Relaxed structures: TiSnS2Se2

Sheets with different numbers of (100) layers were taken from layered TiSnS2Se2, stacked as in the bulk. Indices refer to the conventional cell of the ordered crystal (C2/m). Each sheet stands free in vacuum, and its atoms and in-plane lattice relaxed.

TiSnS2Se2 (C2/m), relaxed in LDA (CP2K):
{"group": "C2/m", "cell": {"a": 12.903, "b": 3.545, "c": 6.401, "beta": 118.62}, "sites": [["S", "4i", 0.1185, 0, 0.7658], ["Se", "4i", 0.1393, 0.5, 0.3195], ["Sn", "2a", 0, 0, 0], ["Ti", "2d", 0, 0.5, 0.5]]}

A sheet of TiSnS2Se2 (C2/m), 1 layer, relaxed in PBE+D3(BJ) (GPAW):
6
Lattice="6.424 0 0 0 3.5228 0 0 0 16.2126" pbc="T T F"
Se 5.231 1.761 6.467
S 2.218 0 6.727
Sn 0 0 8.106
Ti 3.212 1.761 8.106
S 4.206 0 9.485
Se 1.193 1.761 9.746

A sheet of TiSnS2Se2 (C2/m), 1 layer, relaxed in LDA (CP2K):
6
Lattice="6.3464 0 0 0 3.4735 0 0 0 16.2126" pbc="T T F"
Se 5.16 1.737 6.493
S 2.196 0 6.743
Sn 0 0 8.106
Ti 3.173 1.737 8.106
S 4.151 0 9.469
Se 1.187 1.737 9.72

A sheet of TiSnS2Se2 (C2/m), 2 layers, relaxed in PBE+D3(BJ) (GPAW):
12
Lattice="6.4191 0 0 0 3.5302 0 0 0 21.9694" pbc="T T F"
Se 5.226 1.765 6.381
S 2.301 0 6.669
Sn 0.068 0 7.942
Ti 3.256 1.765 8.123
S 4.276 0 9.429
Se 1.181 1.765 9.643
Se 2.148 0 12.327
S 5.472 1.765 12.541
Ti 0.073 0 13.846
Sn 3.261 1.765 14.027
S 1.028 1.765 15.301
Se 4.522 0 15.589

A sheet of TiSnS2Se2 (C2/m), 2 layers, relaxed in LDA (CP2K):
12
Lattice="6.3537 0 0 0 3.4899 0 0 0 21.9694" pbc="T T F"
Se 5.176 1.745 6.462
S 2.324 0 6.742
Sn 0.114 0 7.962
Ti 3.262 1.745 8.203
S 4.256 0 9.48
Se 1.19 1.745 9.661
Se 2.105 0 12.309
S 5.393 1.745 12.49
Ti 0.033 0 13.766
Sn 3.181 1.745 14.007
S 0.971 1.745 15.227
Se 4.473 0 15.507
